Computed properties of NiCu9 (Cm)

The starting structure is that of Cu (P6_3/mmc), with 1/10 of the Cu replaced by Ni in one ordered arrangement.

Method
The geometry is from r2SCAN (VASP, 500 eV cutoff) under symmetry constraints. Values from the machine-learned potential MACE-MPA-0 follow a separate relaxation.

Computing times, on virtual CPUs of a shared Intel Xeon server
Method | k-points | One run
r2SCAN (VASP) | 13×6×13 | 5.7 min on 16 CPUs
MACE-MPA-0 | n/a | under 1 s on 1 CPU
One run is the wall time to compute the 10-atom cell from scratch, at fixed geometry with those k-points, plus any analysis of its bands, orbitals and charges, which differs between methods.

The properties listed below are for a state with no moment on Ni. The density of states is a broadened average over interpolated bands, and can be 20% or more from the value at the Fermi level itself. The k-mesh alone can make changes of about 3% in the density of states, so its trend here is hardly resolved.

Structure
data_NiCu9
_symmetry_space_group_name_H-M 'Cm'
_symmetry_Int_Tables_number 8
_cell_length_a 15.469
_cell_length_b 2.525
_cell_length_c 6
_cell_angle_alpha 90
_cell_angle_beta 104.05
_cell_angle_gamma 90
loop_
_atom_site_label
_atom_site_fract_x
_atom_site_fract_y
_atom_site_fract_z
Ni1 0.0163 0 0.7168
Cu1 0.3845 0 0.4845
Cu2 0.6155 0 0.5185
Cu3 0.9836 0 0.2847
Cu4 0.2161 0 0.3175
Cu5 0.5828 0 0.0798
Cu6 0.8168 0 0.1166
Cu7 0.1827 0 0.8825
Cu8 0.4179 0 0.9154
Cu9 0.7836 0 0.6837

Properties
Method | Formation energy (eV/atom) | Volume per atom (Å³) | Bulk modulus (GPa) | Density of states at E_F (states/eV per atom)
r2SCAN | 0.017 | 11.37 | n/a | 0.37
MACE-MPA-0 | 0.007 | 11.89 | 136 | n/a

It has no band gap in r2SCAN, and the states at the Fermi level are mainly Cu d and Ni d.

Stability
At 0 K, MACE-MPA-0 finds no imaginary vibration in a supercell of 80 atoms.